Computed properties of Rb2NaAlF6 (P-3m1)

Rb2NaAlF6 was built from Rb2LiAlF6 (P-3m1) by replacing Li by Na.

How was it computed?
Our DFT code relaxed the cell in HSE06, with our DFT code's soft PAW datasets, plane waves to 420 eV, Gaussian smearing of 0.02 eV. That geometry also served for the hybrid DD-r2SCANH+SOC (our DFT code). A copy was also relaxed with r2SCAN (our DFT code).

Computing times, on virtual CPUs of a shared AMD EPYC server
Method | k-points | One run
HSE06 (our DFT code) | 5×5×6 | 25 s on 4 CPUs
r2SCAN (our DFT code) | 5×5×6 | 25 s on 1 CPU
mBEEF (VASP) | 5×5×6 | not given
revTPSS (VASP) | 5×5×6 | not given
DD-r2SCANH+SOC (our DFT code) | 3×3×3 | 3.2 min on 2 CPUs
HSE06+BSE (VASP) | 4×4×4 | not given
One run is the wall time to compute the 10-atom cell from scratch, at fixed geometry with those k-points, plus any analysis of its bands, orbitals and charges, which differs between methods. One run of DD-r2SCANH+SOC (our DFT code) leaves out the run for its permittivity. The time of a method with +BSE in its name includes its semilocal bands and screening, but not the run whose gap it borrows.

DD-r2SCANH is a dielectric-dependent global hybrid on r2SCAN, whose share of exact exchange is 1/ε∞. By the cell's electronic permittivity in r2SCAN, 1/ε∞ is 55.6%.

Where are the atoms?
data_Rb2NaAlF6
_symmetry_space_group_name_H-M 'P-3m1'
_symmetry_Int_Tables_number 164
_cell_length_a 6.077
_cell_length_b 6.077
_cell_length_c 5.661
_cell_angle_alpha 90
_cell_angle_beta 90
_cell_angle_gamma 120
loop_
_atom_site_label
_atom_site_fract_x
_atom_site_fract_y
_atom_site_fract_z
Na1 0 0 0
F1 0.2785 0.1392 0.3103
Al1 0 0 0.5
Rb1 0.3333 0.6667 0.3299

What does the calculation predict?
Property | HSE06 | r2SCAN | DD-r2SCANH+SOC
Band gap (eV) | 8.13 | 7.12 | 12.57
Formation energy (eV/atom) | −3.249 | −3.384 | n/a
Volume per atom (Å³) | 18.10 | 17.25 | n/a
Harmonic-mean electron mass (m_e) | n/a | 0.591 | n/a

In HSE06 the gap is direct. Excitons were added by the Bethe-Salpeter equation (HSE06+BSE, in VASP), on r2SCAN bands moved rigidly to the gap of HSE06. In tests, such excitons' binding energies lay 10 to 90% above those of published calculations. The ions are held still. In a polar crystal their screening weakens the real binding, at times severalfold if it is well under 1 eV. The equation's k-mesh and limited bands can put its refractive index 5% off, or 10% near the absorption edge. HSE06's gap is often 1 to 3 eV too narrow in a wide-gap crystal, and about 1 eV in a thin film, which puts the excitons too low by as much, and an index up to 15% too high. In HSE06+BSE, the lowest direct exciton's binding energy is 1.96 eV, the lowest bright exciton's energy is 6.52 eV and the mean refractive index at 589 nm is 1.39. The binding energy counts from the smallest direct gap, and that exciton is dark or weak.

What has been measured?
A sample of this composition has been made, with a cell that fits Fm-3m (Crystallography Reports 58, 412, 2013).

What is known of its stability?
At 0 K, HSE06 finds no imaginary vibration at the zone centre.